Relaxed structures: Ga2Se3

In Ga2Se3, one Ga atom in 20 (site 2 of 2) was replaced by Ca or Sc. All runs used one cell of 50 atoms, in which the atoms and the lattice relaxed.

Ga2Se3 (Cc), relaxed in r2SCAN+D3(BJ):
{"group": "Cc", "cell": {"a": 6.669, "b": 11.698, "c": 6.65, "beta": 108.72}, "sites": [["Ga", "4a", 0.0307, 0.2521, 0.5044], ["Ga", "4a", 0.4998, 0.4151, 0.5011], ["Se", "4a", 0.1314, 0.4173, 0.3629], ["Se", "4a", 0.1425, 0.2589, 0.8919], ["Se", "4a", 0.1657, 0.0786, 0.3873]]}

Ca substituting for Ga (site 2 of 2) in Ga2Se3 (Cc), 1 in 20, spin-polarized, relaxed in HSE06:
50
Lattice="-8.9045 -0.0011 6.3328 8.1072 5.9047 6.3744 -8.155 6.0453 -6.4438" pbc="T T T"
Ga -9.403 5.185 -3.209
Se -3.64 6.877 -2.509
Se -3.279 2.938 -2.445
Se -7.36 5.563 -2.134
Ga -10.382 7.014 -0.15
Ga -7.015 8.955 -0.173
Ga -3.495 2.935 -0.056
Ga -3.417 6.954 -0.065
Ga -0.233 8.884 -0.128
Se -8.06 6.867 0.47
Se -8.057 2.949 0.646
Se -4.672 8.965 0.61
Se -1.164 3.018 0.742
Se -11.52 5.032 0.728
Se -4.685 4.977 0.672
Se -14.826 7.043 0.724
Se -1.311 10.993 0.696
Se -1.255 6.996 0.816
Ga -8.038 2.999 3.116
Ga -4.444 4.931 3.121
Ga -4.701 8.947 3.078
Ga -11.557 9.012 3.064
Ga -1.266 3.021 3.188
Ga -11.097 4.972 3.188
Ga 2.322 4.959 3.187
Ca 2.127 9.24 3.263
Se -9.179 8.92 3.739
Se -5.672 2.913 3.839
Se 1.13 2.894 3.834
Se -5.782 6.876 3.798
Se -2.318 8.951 3.808
Se -2.613 1.056 3.882
Se -8.877 5.044 3.903
Se 0.934 6.771 3.949
Se -5.663 10.932 3.873
Se -2.28 4.975 4.01
Se 4.502 4.884 4.067
Ga -8.868 0.992 6.348
Ga -5.717 2.968 6.301
Ga 1.327 6.842 6.312
Ga -5.578 7.001 6.254
Ga -2.331 8.883 6.277
Se -6.812 9.006 6.781
Se -3.33 3.013 7.053
Se -0.004 4.898 7.107
Se -6.821 5.013 7.059
Se -3.397 6.979 7.134
Se 3.506 6.943 7.197
Ga 0.285 4.873 9.545
Se -1.029 6.832 10.269

Ca substituting for Ga (site 2 of 2) in Ga2Se3 (Cc), 1 in 20, spin-polarized, relaxed in PBEsol:
50
Lattice="-8.7993 0.0084 6.2775 7.9685 5.8061 6.2673 -8.0152 5.9244 -6.3174" pbc="T T T"
Ga -9.243 5.056 -3.135
Se -3.654 6.747 -2.476
Se -3.19 2.787 -2.432
Se -7.219 5.486 -2.063
Ga -10.224 6.901 -0.091
Ga -0.22 8.71 -0.102
Ga -6.913 8.792 -0.104
Ga 0.01 0.967 0.014
Ga -3.44 2.873 -0.047
Ga -3.381 6.829 -0.039
Se -7.937 6.731 0.628
Se -4.56 8.885 0.615
Se -7.903 2.992 0.654
Se -1.11 3.038 0.712
Se -11.439 4.942 0.73
Se -4.695 4.879 0.661
Se -1.389 10.777 0.666
Se -14.613 6.848 0.826
Se -1.216 6.807 0.852
Ga -7.94 2.956 3.116
Ga -4.402 4.827 3.106
Ga -4.62 8.787 3.07
Ga -11.388 8.864 3.073
Ga -1.231 2.969 3.153
Ga -10.979 4.878 3.172
Ga 2.275 4.885 3.158
Ca 2.107 9.1 3.225
Se -9.017 8.68 3.712
Se -2.624 1.037 3.816
Se -5.586 2.778 3.805
Se 1.157 2.782 3.775
Se -5.774 6.75 3.762
Se -2.245 8.697 3.757
Se -8.759 5.019 3.899
Se 0.848 6.678 3.879
Se -5.546 10.797 3.864
Se -2.233 4.934 3.986
Se 4.465 4.862 4.034
Ga 1.275 6.746 6.238
Ga -5.515 6.876 6.213
Ga -2.308 8.727 6.214
Ga -5.663 2.909 6.259
Se -6.692 8.923 6.707
Se -3.283 3.052 6.946
Se -0.098 4.838 7
Se -6.823 4.933 6.983
Se -3.335 6.806 7.098
Se 3.454 6.781 7.141
Ga 0.255 4.795 9.425
Se -1.123 6.711 10.115

Ca substituting for Ga (site 2 of 2) in Ga2Se3 (Cc), 1 in 20, spin-polarized, relaxed in r2SCAN:
50
Lattice="-8.8819 0.0045 6.3254 8.0732 5.8834 6.3533 -8.1198 6.0092 -6.4104" pbc="T T T"
Ga -9.357 5.147 -3.185
Se -3.644 6.845 -2.496
Se -3.255 2.903 -2.432
Se -7.318 5.527 -2.12
Ga -3.414 6.918 -0.054
Ga -10.346 6.983 -0.121
Ga -0.231 8.83 -0.12
Ga -6.993 8.918 -0.14
Ga -3.483 2.915 -0.047
Se -8.035 6.844 0.537
Se -4.646 8.94 0.621
Se -8.023 2.958 0.657
Se -1.153 3.015 0.742
Se -4.69 4.947 0.674
Se -11.501 5.005 0.737
Se -1.326 10.931 0.7
Se -1.25 6.941 0.819
Se -14.779 6.984 0.752
Ga -8.018 2.993 3.124
Ga -4.437 4.907 3.122
Ga -4.679 8.912 3.085
Ga -11.518 8.978 3.077
Ga -1.255 3.013 3.185
Ga 2.312 4.95 3.186
Ga -11.074 4.952 3.193
Ca 2.135 9.211 3.244
Se -9.144 8.864 3.741
Se -5.659 2.888 3.842
Se 1.135 2.882 3.834
Se -5.776 6.848 3.794
Se -2.302 8.891 3.809
Se -2.604 1.052 3.876
Se -8.856 5.039 3.906
Se 0.924 6.76 3.938
Se -5.637 10.899 3.874
Se 4.498 4.889 4.049
Se -2.271 4.968 3.998
Ga -5.564 6.963 6.248
Ga -8.855 0.985 6.342
Ga -5.71 2.951 6.302
Ga 1.313 6.825 6.301
Ga -2.327 8.841 6.274
Se -6.789 8.971 6.768
Se -3.327 3.022 7.036
Se -0.028 4.894 7.09
Se -6.823 4.992 7.052
Se -3.384 6.932 7.127
Se 3.493 6.9 7.182
Ga 0.275 4.862 9.523
Se -1.051 6.808 10.245

Sc substituting for Ga (site 2 of 2) in Ga2Se3 (Cc), 1 in 20, relaxed in HSE06:
50
Lattice="-8.8582 0 6.3682 8.0677 5.9732 6.4153 -8.0599 5.951 -6.4045" pbc="T T T"
Ga -9.147 4.961 -3.232
Se -10.458 6.902 -2.466
Se -3.615 6.885 -2.461
Se -3.379 2.967 -2.405
Se -6.985 4.971 -2.362
Ga -0.271 8.941 -0.081
Ga -3.533 2.972 0.023
Ga -10.145 6.971 -0.026
Ga -3.385 6.97 -0.011
Ga -6.978 8.92 -0.031
Se -7.996 3.01 0.684
Se -1.178 3.04 0.745
Se -4.691 5.015 0.734
Se -4.606 8.989 0.691
Se -1.336 11.011 0.732
Se -11.438 5.026 0.763
Se -14.728 6.972 0.825
Se -7.985 7.001 0.873
Se -1.218 7.015 0.866
Ga -7.991 2.993 3.149
Ga -11.418 8.967 3.119
Sc 2.229 8.958 3.124
Ga -1.236 2.987 3.198
Ga -4.402 4.932 3.172
Ga 2.323 4.909 3.201
Ga -11.073 4.985 3.205
Ga -4.632 8.951 3.152
Se -9.057 8.898 3.846
Se -5.624 2.909 3.881
Se 1.13 2.877 3.916
Se -5.73 6.875 3.885
Se -2.267 8.898 3.907
Se -2.233 4.939 4.048
Se -8.892 4.971 4.034
Se 1.004 6.822 3.986
Se -5.603 10.91 4
Se 4.5 4.933 4.061
Ga -5.687 2.962 6.34
Ga -5.496 6.957 6.319
Ga -8.844 1.012 6.367
Ga 1.318 6.965 6.412
Ga -2.306 8.932 6.371
Se -6.756 8.981 6.907
Se -3.32 3.044 7.069
Se -6.797 5.014 7.115
Se -0.017 5.034 7.144
Se -3.354 7.028 7.272
Se 3.498 7.006 7.275
Ga 0.266 4.961 9.582
Se -1.044 6.912 10.333

Sc substituting for Ga (site 2 of 2) in Ga2Se3 (Cc), 1 in 20, relaxed in PBEsol:
50
Lattice="-8.7479 0 6.3212 7.9261 5.8635 6.3107 -7.9168 5.8371 -6.2977" pbc="T T T"
Ga -9.002 4.855 -3.164
Se -3.285 2.823 -2.385
Se -10.353 6.769 -2.42
Se -3.622 6.755 -2.44
Se -6.841 4.919 -2.281
Ga -0.257 8.771 -0.071
Ga -3.478 2.915 0.036
Ga -9.997 6.844 0.012
Ga -3.34 6.843 0.003
Ga -6.861 8.747 -0.003
Se -7.838 3.039 0.686
Se -1.125 3.067 0.721
Se -4.7 4.926 0.718
Se -4.495 8.902 0.682
Se -1.392 10.809 0.707
Se -11.346 4.932 0.767
Se -14.489 6.794 0.905
Se -7.843 6.826 0.937
Se -1.176 6.836 0.901
Ga -7.88 2.936 3.141
Ga -4.36 4.835 3.149
Ga -11.241 8.803 3.121
Ga -4.556 8.785 3.133
Sc 2.192 8.783 3.083
Ga -1.214 2.938 3.163
Ga 2.278 4.815 3.158
Ga -10.936 4.883 3.198
Se 1.145 2.744 3.847
Se -5.52 2.774 3.837
Se -5.729 6.749 3.844
Se -8.887 8.643 3.817
Se -2.198 8.645 3.849
Se 0.909 6.691 3.921
Se -2.191 4.898 4.034
Se 4.454 4.892 4.03
Se -5.491 10.764 3.989
Se -8.761 4.918 4.053
Ga -8.744 1 6.32
Ga -5.616 2.904 6.286
Ga -5.438 6.835 6.275
Ga 1.27 6.843 6.338
Ga -2.282 8.761 6.303
Se -6.636 8.9 6.835
Se -3.253 3.071 6.973
Se -6.791 4.924 7.035
Se -0.11 4.942 7.04
Se -3.294 6.845 7.231
Se 3.445 6.834 7.223
Ga 0.231 4.86 9.47
Se -1.134 6.774 10.189

Sc substituting for Ga (site 2 of 2) in Ga2Se3 (Cc), 1 in 20, relaxed in r2SCAN:
50
Lattice="-8.8317 -0.0004 6.3606 8.033 5.941 6.3926 -8.0262 5.9224 -6.3838" pbc="T T T"
Ga -9.116 4.941 -3.217
Se -10.435 6.874 -2.455
Se -3.617 6.855 -2.457
Se -3.357 2.938 -2.397
Se -6.957 4.97 -2.352
Ga -0.267 8.889 -0.08
Ga -3.517 2.951 0.028
Ga -10.112 6.934 -0.018
Ga -3.377 6.931 -0.009
Ga -6.95 8.869 -0.023
Se -7.959 3.011 0.689
Se -1.166 3.039 0.745
Se -4.691 4.986 0.731
Se -4.582 8.958 0.691
Se -1.347 10.951 0.726
Se -11.414 4.996 0.766
Se -14.67 6.919 0.831
Se -7.951 6.948 0.874
Se -1.208 6.959 0.86
Ga -11.378 8.928 3.122
Sc 2.221 8.918 3.116
Ga -7.966 2.983 3.152
Ga -1.231 2.979 3.195
Ga -4.394 4.909 3.168
Ga 2.311 4.889 3.194
Ga -11.042 4.962 3.206
Ga -4.614 8.91 3.15
Se -9.02 8.837 3.841
Se 1.132 2.85 3.905
Se -5.603 2.881 3.875
Se -5.728 6.845 3.877
Se -2.253 8.838 3.896
Se -2.225 4.932 4.038
Se 4.489 4.926 4.046
Se -8.864 4.961 4.033
Se 0.984 6.79 3.976
Se -5.579 10.873 3.992
Ga -5.669 2.941 6.333
Ga -5.482 6.919 6.31
Ga -8.821 1.004 6.36
Ga 1.304 6.926 6.398
Ga -2.299 8.88 6.358
Se -6.731 8.946 6.893
Se -3.306 3.042 7.054
Se -6.792 4.985 7.102
Se -0.037 5.003 7.126
Se -3.337 6.969 7.25
Se 3.486 6.95 7.252
Ga 0.256 4.935 9.562
Se -1.065 6.876 10.306

Sc substituting for Ga (site 2 of 2) in Ga2Se3 (Cc), 1 in 20, relaxed in r2SCAN+D3(BJ):
50
Lattice="-8.7745 -0.0008 6.3319 7.9583 5.8746 6.3318 -7.9518 5.858 -6.3243" pbc="T T T"
Ga -9.041 4.888 -3.177
Se -3.317 2.873 -2.385
Se -10.371 6.803 -2.427
Se -3.61 6.784 -2.442
Se -6.89 4.951 -2.305
Ga -0.258 8.78 -0.075
Ga -3.489 2.91 0.032
Ga -10.036 6.857 0
Ga -3.352 6.854 -0.003
Ga -6.891 8.762 -0.01
Se -7.885 3.007 0.695
Se -1.147 3.032 0.735
Se -4.682 4.928 0.724
Se -4.533 8.886 0.689
Se -1.361 10.825 0.716
Se -11.353 4.937 0.77
Se -14.547 6.817 0.861
Se -7.881 6.844 0.893
Se -1.188 6.852 0.866
Ga -7.909 2.955 3.146
Ga -11.29 8.838 3.122
Ga -4.577 8.819 3.137
Sc 2.192 8.83 3.095
Ga -1.223 2.955 3.175
Ga 2.287 4.837 3.169
Ga -10.971 4.906 3.2
Ga -4.371 4.855 3.152
Se -8.943 8.709 3.826
Se -5.557 2.823 3.853
Se 1.13 2.794 3.869
Se 0.94 6.717 3.939
Se -5.714 6.774 3.854
Se -2.227 8.712 3.866
Se -8.801 4.928 4.034
Se -2.208 4.906 4.021
Se 4.459 4.901 4.019
Se -5.529 10.781 3.98
Ga -8.767 0.992 6.331
Ga -5.633 2.902 6.3
Ga -5.449 6.843 6.279
Ga -2.287 8.773 6.317
Ga 1.277 6.848 6.351
Se -6.671 8.88 6.852
Se -3.28 3.036 7.005
Se -6.775 4.929 7.058
Se -0.075 4.941 7.069
Se 3.452 6.847 7.205
Se -3.305 6.86 7.21
Ga 0.236 4.876 9.495
Se -1.099 6.797 10.226
